Crystal record: MgPb2SnTe3S (Pm)

This crystal was built from MgPb2SnTe4 (P2/m) by replacing 25% of the Te by S in an ordered pattern.

r2SCAN: meta-GGA DFT, gave the structure
HSE06: hybrid DFT, relaxed for itself
PBEsol: plane-wave DFT, relaxed for itself

Computing times, on virtual CPUs of a shared AMD EPYC server
Method | k-points | One run
r2SCAN | 4×6×4 | 1.7 min on 1 CPU
PBEsol | 4×6×4 | 72 s on 1 CPU
r2SCAN+rVV10 | 4×6×4 | 55 s on 1 CPU
HSE06 | 2×4×2 | 1.8 min on 1 CPU
One run is the wall time to compute the 8-atom cell from scratch, at fixed geometry with those k-points, plus any analysis of its bands, orbitals and charges, which differs between methods. Semilocal runs correct the energies, forces and stresses of HSE06 for a coarse k-mesh, and a single run's time leaves them out.

Spin-orbit coupling is left out of the properties listed below, though the crystal holds Pb and Te. The formation energy's elemental references include the S8 molecule. The HSE06 k-mesh is coarse, which can put its gap about 0.1 eV off.

The crystal is monoclinic, Pm (No. 6), with a = 7.575 Å, b = 4.400 Å, c = 7.822 Å, β = 105.6°. Its sites are Mg 1b (0.079, 1/2, 0.578); Sn 1a (0.465, 0, 0.497); S 1a (0.226, 0, 0.703); Te 1a (0.742, 0, 0.237), 1b (0.229, 1/2, 0.270), 1b (0.761, 1/2, 0.720); Pb 1a (0.987, 0, 0.977), 1b (0.510, 1/2, 0.017). Mg has 2 S at 2.54 and 2 Te at 2.91 to 2.93 Å; Sn has 1 S at 2.73 and 5 Te at 3.08 to 3.29 Å.

Band gap (eV): r2SCAN gives 0.43, HSE06 gives 0.54, PBEsol gives 0.03
Formation energy (eV/atom): r2SCAN gives −0.605, HSE06 gives −0.564, PBEsol gives −0.499
Volume per atom (Å³): r2SCAN gives 31.38, HSE06 gives 31.13, PBEsol gives 29.66
Bulk modulus (GPa): PBEsol gives 38
Harmonic-mean electron mass (m_e): r2SCAN gives 0.158, HSE06 gives 0.152
Harmonic-mean hole mass (m_e): r2SCAN gives 0.12, HSE06 gives 0.12

In r2SCAN the gap is indirect; the valence edge is mainly Te p and Sn s; the conduction edge is mainly Pb p and Sn p.

At 0 K, r2SCAN finds no imaginary vibration at the zone centre.